Relaxed structures: Sn2S2SeTe

Superlattices of Sn2S2SeTe and Zr2S2SeTe were built with (0001) interfaces. Each has n planes of Sn and then n of Zr, and n was varied. Indices refer to the conventional cell of the ordered crystal (P3m1). Each stands free: its atoms and lattice relaxed, so the two kinds of layer share one in-plane lattice. The two pure crystals are given unstrained, in the same structure.

ZrSnS2SeTe (P3m1), 1 + 1 superlattice, relaxed in PBE+D3(BJ) (VASP):
{"group": "P3m1", "cell": {"a": 3.765, "c": 12.171}, "sites": [["S", "1b", "1/3", "2/3", 0.509], ["S", "1c", "2/3", "1/3", 0.7421], ["Se", "1b", "1/3", "2/3", 0.994], ["Sn", "1a", 0, 0, 0.8611], ["Te", "1a", 0, 0, 0.2419], ["Zr", "1c", "2/3", "1/3", 0.4019]]}

ZrSnS2SeTe (P3m1), 2 + 2 superlattice, relaxed in PBE+D3(BJ) (VASP):
{"group": "P3m1", "cell": {"a": 3.761, "c": 24.445}, "sites": [["S", "1b", "1/3", "2/3", 0.2538], ["S", "1b", "1/3", "2/3", 0.7608], ["S", "1c", "2/3", "1/3", 0.3705], ["S", "1c", "2/3", "1/3", 0.8722], ["Se", "1b", "1/3", "2/3", 0.493], ["Se", "1b", "1/3", "2/3", 0.9977], ["Sn", "1a", 0, 0, 0.9314], ["Sn", "1c", "2/3", "1/3", 0.7015], ["Te", "1a", 0, 0, 0.1209], ["Te", "1a", 0, 0, 0.6215], ["Zr", "1a", 0, 0, 0.4265], ["Zr", "1c", "2/3", "1/3", 0.2003]]}

Zr2S2SeTe (P3m1), relaxed in PBE+D3(BJ) (VASP):
{"group": "P3m1", "cell": {"a": 3.722, "c": 12.259}, "sites": [["S", "1b", "1/3", "2/3", 0.5115], ["S", "1c", "2/3", "1/3", 0.7441], ["Se", "1b", "1/3", "2/3", 0.9913], ["Te", "1a", 0, 0, 0.2427], ["Zr", "1a", 0, 0, 0.8573], ["Zr", "1c", "2/3", "1/3", 0.403]]}
